Relaxed structures: SrAg2PbCl6

Hydrostatic pressure was applied to SrAg2PbCl6. The atoms and the lattice relaxed at each pressure.

SrAg2PbCl6 (R-3), relaxed in PBEsol (our DFT code):
{"group": "R-3", "cell": {"a": 6.942, "c": 20.274}, "sites": [["Ag", "6c", 0, 0, 0.178], ["Cl", "18f", 0.0105, 0.655, 0.5754], ["Pb", "3a", 0, 0, 0], ["Sr", "3b", 0, 0, 0.5]]}

SrAg2PbCl6 (R-3), relaxed in r2SCAN+rVV10 (our DFT code):
{"group": "R-3", "cell": {"a": 6.968, "c": 20.257}, "sites": [["Ag", "6c", 0, 0, 0.1766], ["Cl", "18f", 0.0064, 0.6565, 0.5774], ["Pb", "3a", 0, 0, 0], ["Sr", "3b", 0, 0, 0.5]]}

SrAg2PbCl6 (R-3), relaxed in SCAN+rVV10 (VASP):
{"group": "R-3", "cell": {"a": 6.968, "c": 20.198}, "sites": [["Ag", "6c", 0, 0, 0.323], ["Cl", "18f", 0.0064, 0.351, 0.0773], ["Pb", "3b", 0, 0, 0.5], ["Sr", "3a", 0, 0, 0]]}

SrAg2PbCl6 (R-3), at 1.5 GPa, relaxed in r2SCAN (our DFT code):
{"group": "R-3", "cell": {"a": 6.907, "c": 20.064}, "sites": [["Ag", "6c", 0, 0, 0.1745], ["Cl", "18f", 0.001, 0.6547, 0.5787], ["Pb", "3a", 0, 0, 0], ["Sr", "3b", 0, 0, 0.5]]}

SrAg2PbCl6 (R-3), at 1.5 GPa, relaxed in PBEsol (our DFT code):
{"group": "R-3", "cell": {"a": 6.784, "c": 19.994}, "sites": [["Ag", "6c", 0, 0, 0.1709], ["Cl", "18f", 0.0029, 0.3508, 0.4217], ["Pb", "3a", 0, 0, 0], ["Sr", "3b", 0, 0, 0.5]]}

SrAg2PbCl6 (R-3), at 1.5 GPa, relaxed in r2SCAN+rVV10 (our DFT code):
{"group": "R-3", "cell": {"a": 6.806, "c": 19.983}, "sites": [["Ag", "6c", 0, 0, 0.3301], ["Cl", "18f", 0.0074, 0.6579, 0.9198], ["Pb", "3b", 0, 0, 0.5], ["Sr", "3a", 0, 0, 0]]}

SrAg2PbCl6 (R-3), at 1.5 GPa, relaxed in SCAN+rVV10 (VASP):
{"group": "R-3", "cell": {"a": 6.799, "c": 19.948}, "sites": [["Ag", "6c", 0, 0, 0.3308], ["Cl", "18f", 0.0083, 0.6573, 0.9197], ["Pb", "3b", 0, 0, 0.5], ["Sr", "3a", 0, 0, 0]]}

SrAg2PbCl6 (R-3), at 3 GPa, relaxed in r2SCAN (our DFT code):
{"group": "R-3", "cell": {"a": 6.763, "c": 19.839}, "sites": [["Ag", "6c", 0, 0, 0.3314], ["Cl", "18f", 0.006, 0.6839, 0.2522], ["Pb", "3b", 0, 0, 0.5], ["Sr", "3a", 0, 0, 0]]}

SrAg2PbCl6 (R-3), at 3 GPa, relaxed in PBEsol (our DFT code):
{"group": "R-3", "cell": {"a": 6.642, "c": 19.783}, "sites": [["Ag", "6c", 0, 0, 0.3348], ["Cl", "18f", 0.0074, 0.6892, 0.2527], ["Pb", "3b", 0, 0, 0.5], ["Sr", "3a", 0, 0, 0]]}

SrAg2PbCl6 (R-3), at 3 GPa, relaxed in r2SCAN+rVV10 (our DFT code):
{"group": "R-3", "cell": {"a": 6.679, "c": 19.741}, "sites": [["Ag", "6c", 0, 0, 0.3346], ["Cl", "18f", 0.0022, 0.687, 0.2509], ["Pb", "3b", 0, 0, 0.5], ["Sr", "3a", 0, 0, 0]]}

SrAg2PbCl6 (R-3), at 3 GPa, relaxed in SCAN+rVV10 (VASP):
{"group": "R-3", "cell": {"a": 6.676, "c": 19.696}, "sites": [["Ag", "6c", 0, 0, 0.1651], ["Cl", "18f", 0.0027, 0.3146, 0.7508], ["Pb", "3a", 0, 0, 0], ["Sr", "3b", 0, 0, 0.5]]}

SrAg2PbCl6 (R-3), at 4.5 GPa, relaxed in r2SCAN (our DFT code):
{"group": "R-3", "cell": {"a": 6.65, "c": 19.63}, "sites": [["Ag", "6c", 0, 0, 0.1648], ["Cl", "18f", 0.0003, 0.313, 0.7503], ["Pb", "3a", 0, 0, 0], ["Sr", "3b", 0, 0, 0.5]]}

SrAg2PbCl6 (R-3), at 4.5 GPa, relaxed in PBEsol (our DFT code):
{"group": "R-3", "cell": {"a": 6.532, "c": 19.584}, "sites": [["Ag", "6c", 0, 0, 0.3382], ["Cl", "18f", 0.0014, 0.6922, 0.2508], ["Pb", "3b", 0, 0, 0.5], ["Sr", "3a", 0, 0, 0]]}

SrAg2PbCl6 (R-3), at 4.5 GPa, relaxed in r2SCAN+rVV10 (our DFT code):
{"group": "R-3", "cell": {"a": 6.581, "c": 19.522}, "sites": [["Ag", "6c", 0, 0, 0.3375], ["Cl", "18f", 0.0032, 0.3105, 0.7508], ["Pb", "3b", 0, 0, 0.5], ["Sr", "3a", 0, 0, 0]]}

SrAg2PbCl6 (R-3), at 4.5 GPa, relaxed in SCAN+rVV10 (VASP):
{"group": "R-3", "cell": {"a": 6.589, "c": 19.431}, "sites": [["Ag", "6c", 0, 0, 0.1624], ["Cl", "18f", 0.0024, 0.6929, 0.2508], ["Pb", "3a", 0, 0, 0], ["Sr", "3b", 0, 0, 0.5]]}
